Relaxed structures: K4OBr2

One point defect at a time was put into K4OBr2: O vacancy; K vacancy (14-fold site); K interstitial. The perfect cell has 35 atoms. Its lattice was held, and the atoms relaxed.

A neutral O vacancy in K4OBr2 (I4/mmm), 35-atom cell, relaxed in PBEsol (VASP):
{"group": "I4/m", "cell": {"a": 11.468, "c": 16.388}, "sites": [["Br", "4e", 0, 0, 0.3662], ["Br", "16i", 0.0999, 0.2994, 0.143], ["K", "4c", 0, 0.5, 0], ["K", "4e", 0, 0, 0.1778], ["K", "8h", 0.0996, 0.7992, 0.5], ["K", "8h", 0.1047, 0.7922, 0], ["K", "16i", 0.0981, 0.3017, 0.3442], ["O", "8h", 0.1009, 0.3008, 0.5]]}

A neutral K vacancy (14-fold site) in K4OBr2 (I4/mmm), 35-atom cell, spin-polarized, relaxed in r2SCAN (VASP):
{"group": "C2/m", "cell": {"a": 16.274, "b": 16.523, "c": 11.507, "beta": 135.0}, "sites": [["Br", "4h", 0, 0.3579, 0.5], ["Br", "8j", 0.1053, 0.1473, 0.8932], ["Br", "8j", 0.1966, 0.3551, 0.2944], ["K", "2b", 0, 0.5, 0], ["K", "4h", 0, 0.1579, 0.5], ["K", "4i", 0.0852, 0, 0.3742], ["K", "4i", 0.0953, 0.5, 0.3987], ["K", "4i", 0.2033, 0, 0.7926], ["K", "4i", 0.2191, 0.5, 0.8233], ["K", "8j", 0.0989, 0.3442, 0.8944], ["K", "8j", 0.1781, 0.1516, 0.2676], ["O", "2c", 0, 0, 0.5], ["O", "4i", 0.103, 0.5, 0.9027], ["O", "4i", 0.2101, 0, 0.3163]]}

A neutral K vacancy (14-fold site) in K4OBr2 (I4/mmm), 35-atom cell, spin-polarized, relaxed in PBEsol (VASP):
{"group": "C2/m", "cell": {"a": 16.218, "b": 16.388, "c": 11.468, "beta": 135.0}, "sites": [["Br", "4h", 0, 0.3588, 0.5], ["Br", "8j", 0.1052, 0.1467, 0.8925], ["Br", "8j", 0.1956, 0.355, 0.29], ["K", "2b", 0, 0.5, 0], ["K", "4h", 0, 0.1587, 0.5], ["K", "4i", 0.0867, 0, 0.3761], ["K", "4i", 0.0966, 0.5, 0.3998], ["K", "4i", 0.2032, 0, 0.7941], ["K", "4i", 0.2161, 0.5, 0.8183], ["K", "8j", 0.0991, 0.3441, 0.8956], ["K", "8j", 0.1733, 0.1507, 0.2599], ["O", "2c", 0, 0, 0.5], ["O", "4i", 0.103, 0.5, 0.9022], ["O", "4i", 0.2076, 0, 0.3137]]}

A neutral K interstitial in K4OBr2 (I4/mmm), 35-atom cell, relaxed in r2SCAN (VASP):
{"group": "I-4", "cell": {"a": 11.507, "c": 16.523}, "sites": [["Br", "4e", 0, 0, 0.1438], ["Br", "8g", 0.0892, 0.3081, 0.6416], ["Br", "8g", 0.1002, 0.2875, 0.3514], ["K", "2c", 0, 0.5, 0.25], ["K", "4e", 0, 0, 0.3449], ["K", "4f", 0, 0.5, 0.008], ["K", "8g", 0.093, 0.3072, 0.8475], ["K", "8g", 0.0968, 0.7995, 0.4993], ["K", "8g", 0.0982, 0.7961, 0.0161], ["K", "8g", 0.135, 0.2549, 0.1524], ["O", "2b", 0, 0, 0.5], ["O", "8g", 0.1021, 0.2975, 0.0039]]}

A neutral K interstitial in K4OBr2 (I4/mmm), 35-atom cell, relaxed in PBEsol (VASP):
{"group": "I-4", "cell": {"a": 11.468, "c": 16.388}, "sites": [["Br", "4e", 0, 0, 0.1446], ["Br", "8g", 0.0884, 0.3086, 0.6415], ["Br", "8g", 0.099, 0.2875, 0.3507], ["K", "2c", 0, 0.5, 0.25], ["K", "4e", 0, 0, 0.345], ["K", "4f", 0, 0.5, 0.0095], ["K", "8g", 0.0906, 0.3088, 0.8478], ["K", "8g", 0.097, 0.7994, 0.4999], ["K", "8g", 0.0979, 0.7964, 0.0186], ["K", "8g", 0.1372, 0.2531, 0.1525], ["O", "2b", 0, 0, 0.5], ["O", "8g", 0.1022, 0.297, 0.0041]]}
